Relaxed structures: In2Al2P3As

One point defect at a time was put into In2Al2P3As: As vacancy; Al-on-In antisite. The perfect cell has 32 atoms. Its lattice was held, and the atoms relaxed.

In2Al2P3As (Cmm2), relaxed in vdW-DF3-opt2 (Quantum ESPRESSO):
{"group": "Cmm2", "cell": {"a": 8.107, "b": 8.139, "c": 5.757}, "sites": [["Al", "4e", 0, 0.2445, 0.496], ["As", "2b", 0, 0.5, 0.7259], ["In", "4d", 0.247, 0, 0.0046], ["P", "2a", 0, 0, 0.7282], ["P", "4c", 0.25, 0.25, 0.2724]]}

A neutral As vacancy in In2Al2P3As (Cmm2), 32-atom cell, spin-polarized, relaxed in r2SCAN (our DFT code):
{"group": "Fmm2", "cell": {"a": 16.169, "b": 16.239, "c": 11.489}, "sites": [["Al", "8c", 0, 0.1259, 0.0029], ["Al", "8c", 0, 0.134, 0.4943], ["Al", "16e", 0.2491, 0.1205, 0.0026], ["As", "4a", 0, 0, 0.884], ["As", "8b", 0.25, 0.25, 0.3879], ["In", "8d", 0.0981, 0, 0.2681], ["In", "8d", 0.1303, 0, 0.7473], ["In", "16e", 0.1242, 0.2496, 0.2445], ["P", "8c", 0, 0.245, 0.8814], ["P", "8d", 0.2405, 0, 0.3825], ["P", "16e", 0.1231, 0.1206, 0.1182], ["P", "16e", 0.1238, 0.1239, 0.6098]]}

A neutral As vacancy in In2Al2P3As (Cmm2), 32-atom cell, spin-polarized, relaxed in PBEsol (our DFT code):
{"group": "Fmm2", "cell": {"a": 16.141, "b": 16.196, "c": 11.435}, "sites": [["Al", "8c", 0, 0.1279, 0.0022], ["Al", "8c", 0, 0.1318, 0.4994], ["Al", "16e", 0.249, 0.1198, 0.0017], ["As", "4a", 0, 0, 0.8848], ["As", "8b", 0.25, 0.25, 0.388], ["In", "8d", 0.0973, 0, 0.2662], ["In", "8d", 0.1304, 0, 0.749], ["In", "16e", 0.1246, 0.2488, 0.2441], ["P", "8c", 0, 0.2488, 0.8807], ["P", "8d", 0.2399, 0, 0.3807], ["P", "16e", 0.1233, 0.1206, 0.1172], ["P", "16e", 0.1244, 0.1235, 0.6111]]}

A neutral Al-on-In antisite in In2Al2P3As (Cmm2), 32-atom cell, relaxed in r2SCAN (our DFT code):
32
Lattice="0 8.0844 5.7444 0 -8.0844 5.7444 8.1197 0 -5.7444" pbc="T T T"
Al 6.15 0.011 -2.919
As 4.076 0.005 -1.582
In 4.06 -2.046 0.025
In 4.029 2.045 0.024
P 6.204 -6.064 1.477
P 1.916 2.021 1.477
P 2.024 -2.034 1.573
P 6.097 -2.007 1.573
P 6.074 2.022 1.559
P 6.096 6.05 1.573
Al 6.071 -4.053 2.826
Al 1.97 0.011 2.826
Al 2.048 4.031 2.826
Al 2.056 -4.059 2.876
Al 6.139 0.02 2.878
Al 6.064 4.026 2.876
P 4.074 -4.049 4.17
P 0 -0.014 4.186
As 4.044 0.005 4.162
P 4.046 4.036 4.17
As 0 4.058 4.18
As 0 -4.157 4.259
Al 0 -6.093 5.771
In 0 -2.026 5.765
In 4.06 -2.046 5.769
In 0 1.996 5.77
In 4.09 2.045 5.769
In 0 6.118 5.77
P 2.022 -2.007 7.318
P 2.045 2.022 7.303
Al 1.981 0.02 8.622
P 0 0.112 10.013

A neutral Al-on-In antisite in In2Al2P3As (Cmm2), 32-atom cell, relaxed in PBEsol (our DFT code):
32
Lattice="0 8.0706 5.7176 0 -8.0706 5.7176 8.0982 0 -5.7176" pbc="T T T"
Al 6.136 0.011 -2.906
As 4.064 0.005 -1.574
In 4.049 -2.042 0.026
In 4.018 2.041 0.025
P 6.184 -6.053 1.471
P 1.914 2.018 1.471
P 6.057 2.019 1.548
P 2.019 -2.029 1.562
P 6.081 -2.004 1.563
P 6.079 6.041 1.562
Al 6.051 -4.046 2.812
Al 1.962 0.011 2.812
Al 2.047 4.024 2.812
Al 2.053 -4.051 2.86
Al 6.126 0.019 2.862
Al 6.046 4.02 2.86
As 4.034 0.005 4.144
As 0 -4.149 4.238
P 4.062 -4.041 4.158
P 0 -0.015 4.174
P 4.036 4.03 4.158
As 0 4.051 4.163
Al 0 -6.084 5.746
In 0 -2.025 5.738
In 4.049 -2.042 5.743
In 0 1.993 5.744
In 4.081 2.041 5.742
In 0 6.109 5.744
P 2.017 -2.004 7.28
P 2.041 2.019 7.265
Al 1.972 0.019 8.58
P 0 0.109 9.969

A neutral Al-on-In antisite in In2Al2P3As (Cmm2), 32-atom cell, relaxed in vdW-DF3-opt2 (Quantum ESPRESSO):
32
Lattice="0 8.1071 5.7573 0 -8.1071 5.7573 8.139 0 -5.7573" pbc="T T T"
Al 6.169 0.012 -2.929
As 4.086 0.006 -1.589
In 4.07 -2.052 0.026
In 4.038 2.051 0.026
P 6.221 -6.081 1.481
P 1.918 2.027 1.481
P 2.028 -2.04 1.579
P 6.113 -2.012 1.58
P 6.088 2.028 1.565
P 6.111 6.068 1.579
Al 6.081 -4.066 2.829
Al 1.97 0.012 2.829
Al 2.058 4.042 2.829
Al 2.064 -4.069 2.881
Al 6.159 0.02 2.883
Al 6.075 4.038 2.881
P 4.083 -4.061 4.179
P 0 -0.015 4.195
As 4.053 0.006 4.168
P 4.056 4.047 4.179
As 0 4.069 4.187
As 0 -4.171 4.267
Al 0 -6.112 5.786
In 4.069 -2.052 5.784
In 0 -2.032 5.778
In 0 2.001 5.785
In 4.101 2.051 5.784
In 0 6.136 5.784
P 2.026 -2.012 7.337
P 2.051 2.028 7.323
Al 1.98 0.02 8.641
P 0 0.115 10.037
